Relaxed structures: Nb2MoCu

In Nb2MoCu, one Mo atom in 8 was replaced by Hf or W. All runs used one cell of 32 atoms, in which the atoms and the lattice relaxed.

Nb2MoCu (P4/mmm), relaxed in HSE06:
{"group": "P4/mmm", "cell": {"a": 3.245, "c": 6.004}, "sites": [["Cu", "1d", 0.5, 0.5, 0.5], ["Mo", "1c", 0.5, 0.5, 0], ["Nb", "2g", 0, 0, 0.2494]]}

Nb2MoCu (P4/mmm), relaxed in HSE12s:
{"group": "P4/mmm", "cell": {"a": 3.24, "c": 6.021}, "sites": [["Cu", "1d", 0.5, 0.5, 0.5], ["Mo", "1c", 0.5, 0.5, 0], ["Nb", "2g", 0, 0, 0.2481]]}

Hf substituting for Mo in Nb2MoCu (P4/mmm), 1 in 8, relaxed in r2SCAN:
{"group": "I4/mmm", "cell": {"a": 9.277, "c": 11.927}, "sites": [["Cu", "4d", 0, 0.5, 0.25], ["Cu", "4e", 0, 0, 0.2461], ["Cu", "8f", 0.25, 0.25, 0.25], ["Hf", "2a", 0, 0, 0], ["Mo", "2b", 0, 0, 0.5], ["Mo", "4c", 0, 0.5, 0], ["Mo", "8h", 0.2496, 0.2496, 0], ["Nb", "16n", 0, 0.2471, 0.3743], ["Nb", "16n", 0, 0.2582, 0.1282]]}

Hf substituting for Mo in Nb2MoCu (P4/mmm), 1 in 8, relaxed in PBEsol:
{"group": "I4/mmm", "cell": {"a": 9.215, "c": 11.813}, "sites": [["Cu", "4d", 0, 0.5, 0.25], ["Cu", "4e", 0, 0, 0.2477], ["Cu", "8f", 0.25, 0.25, 0.25], ["Hf", "2a", 0, 0, 0], ["Mo", "2b", 0, 0, 0.5], ["Mo", "4c", 0, 0.5, 0], ["Mo", "8h", 0.2498, 0.2498, 0], ["Nb", "16n", 0, 0.2477, 0.3739], ["Nb", "16n", 0, 0.2571, 0.1284]]}

Hf substituting for Mo in Nb2MoCu (P4/mmm), 1 in 8, relaxed in HSE06:
{"group": "I4/mmm", "cell": {"a": 9.249, "c": 11.975}, "sites": [["Cu", "4d", 0, 0.5, 0.25], ["Cu", "4e", 0, 0, 0.2443], ["Cu", "8f", 0.25, 0.25, 0.25], ["Hf", "2a", 0, 0, 0], ["Mo", "2b", 0, 0, 0.5], ["Mo", "4c", 0, 0.5, 0], ["Mo", "8h", 0.2498, 0.2498, 0], ["Nb", "16n", 0, 0.2458, 0.3754], ["Nb", "16n", 0, 0.2605, 0.1262]]}

Hf substituting for Mo in Nb2MoCu (P4/mmm), 1 in 8, relaxed in HSE12s:
{"group": "I4/mmm", "cell": {"a": 9.237, "c": 12.008}, "sites": [["Cu", "4d", 0, 0.5, 0.25], ["Cu", "4e", 0, 0, 0.244], ["Cu", "8f", 0.25, 0.25, 0.25], ["Hf", "2a", 0, 0, 0], ["Mo", "2b", 0, 0, 0.5], ["Mo", "4c", 0, 0.5, 0], ["Mo", "8h", 0.25, 0.25, 0], ["Nb", "16n", 0, 0.2457, 0.376], ["Nb", "16n", 0, 0.261, 0.1256]]}

W substituting for Mo in Nb2MoCu (P4/mmm), 1 in 8, relaxed in r2SCAN:
{"group": "I4/mmm", "cell": {"a": 9.22, "c": 11.963}, "sites": [["Cu", "4d", 0, 0.5, 0.25], ["Cu", "4e", 0, 0, 0.2493], ["Cu", "8f", 0.25, 0.25, 0.25], ["Mo", "2b", 0, 0, 0.5], ["Mo", "4c", 0, 0.5, 0], ["Mo", "8h", 0.2498, 0.2498, 0], ["Nb", "16n", 0, 0.2498, 0.3742], ["Nb", "16n", 0, 0.2505, 0.1265], ["W", "2a", 0, 0, 0]]}

W substituting for Mo in Nb2MoCu (P4/mmm), 1 in 8, relaxed in PBEsol:
{"group": "I4/mmm", "cell": {"a": 9.163, "c": 11.845}, "sites": [["Cu", "4d", 0, 0.5, 0.25], ["Cu", "4e", 0, 0, 0.2494], ["Cu", "8f", 0.25, 0.25, 0.25], ["Mo", "2b", 0, 0, 0.5], ["Mo", "4c", 0, 0.5, 0], ["Mo", "8h", 0.2499, 0.2499, 0], ["Nb", "16n", 0, 0.2498, 0.3738], ["Nb", "16n", 0, 0.2506, 0.1268], ["W", "2a", 0, 0, 0]]}

W substituting for Mo in Nb2MoCu (P4/mmm), 1 in 8, relaxed in HSE06:
{"group": "I4/mmm", "cell": {"a": 9.182, "c": 12.01}, "sites": [["Cu", "4d", 0, 0.5, 0.25], ["Cu", "4e", 0, 0, 0.2492], ["Cu", "8f", 0.25, 0.25, 0.25], ["Mo", "2b", 0, 0, 0.5], ["Mo", "4c", 0, 0.5, 0], ["Mo", "8h", 0.2498, 0.2498, 0], ["Nb", "16n", 0, 0.2497, 0.3756], ["Nb", "16n", 0, 0.2507, 0.1252], ["W", "2a", 0, 0, 0]]}

W substituting for Mo in Nb2MoCu (P4/mmm), 1 in 8, relaxed in HSE12s:
{"group": "I4/mmm", "cell": {"a": 9.168, "c": 12.045}, "sites": [["Cu", "4d", 0, 0.5, 0.25], ["Cu", "4e", 0, 0, 0.2492], ["Cu", "8f", 0.25, 0.25, 0.25], ["Mo", "2b", 0, 0, 0.5], ["Mo", "4c", 0, 0.5, 0], ["Mo", "8h", 0.2498, 0.2498, 0], ["Nb", "16n", 0, 0.2497, 0.3762], ["Nb", "16n", 0, 0.2507, 0.1246], ["W", "2a", 0, 0, 0]]}
